La3NiGe6 (Cmcm)

The starting structure is that of Ce3RuSn6 (Cmcm), with Ru replaced by Ni, Ce replaced by La, and Sn replaced by Ge.

VASP relaxed the atoms and the lattice in PBE, with PBE PAW potentials (Ni_pv, Ge_d, La), a 520 eV cutoff, Gaussian smearing of 0.1 eV and 6×6×2 k-points along the computed cell's own vectors. The spins are collinear and spin–orbit coupling is left out, so no moment has an orbital part. An atom's moment is the part within a sphere round it, so the atoms' moments needn't add up to the cell's.

Computing times, on virtual CPUs of a shared server
Method | k-points | Work | Runs | Total CPU time
PBE (VASP) | 6×6×2 | 1 cell of 20 atoms, relaxed | 5 | 18 h
A total includes any relaxation, mostly from another method's geometry, and further runs for band edges, spin states, other properties or references, whose cells and meshes can differ.

The PBE formation energy is against the pure elements, each relaxed by the same method, and has no fitted corrections. In a test on known compounds, such values lay typically 0.05 eV per atom from measured enthalpies, and over 0.18 in one case of ten. It doesn't show whether the crystal is stable against other compounds.

The crystal is orthorhombic, Cmcm (No. 63), with a = 4.269 Å, b = 17.472 Å, c = 12.244 Å. These and the sites are of the conventional cell, and the computed one has 20 atoms.

Element | Site | Position | Spin moment in PBE (μB)
Ni | 4c | 0, 0.1919, 1/4 | 0.00
Ge | 8f | 0, 0.0412, 0.5854 | 0.00
Ge | 4c | 0, 0.0508, 1/4 | 0.00
Ge | 8f | 0, 0.2568, 0.0744 | 0.00
Ge | 4c | 0, 0.2409, 3/4 | 0.00
La | 4c | 0, 0.3938, 1/4 | 0.00
La | 8f | 0, 0.6066, 0.0815 | 0.00

Property | Method and value
Net spin moment of the 20-atom cell | PBE gives 0.00 μB
Formation energy | PBE gives −0.685 eV/atom
Volume | PBE gives 22.83 Å³ per atom

In PBE the state given has no atom with a moment of 0.1 μB or more, and no gap or one of under 0.1 eV. Its spins started with sizes of 1.5 μB on Ni. The crystal was first relaxed from a start with parallel spins, and one other pattern of signs was then tried at that geometry. That ended with much the same moments as the first. An order that wasn't tried may lie lower. The relaxation kept the symmetry of the atoms and their starting spins. Any distortions of under 0.02 Å were then averaged out.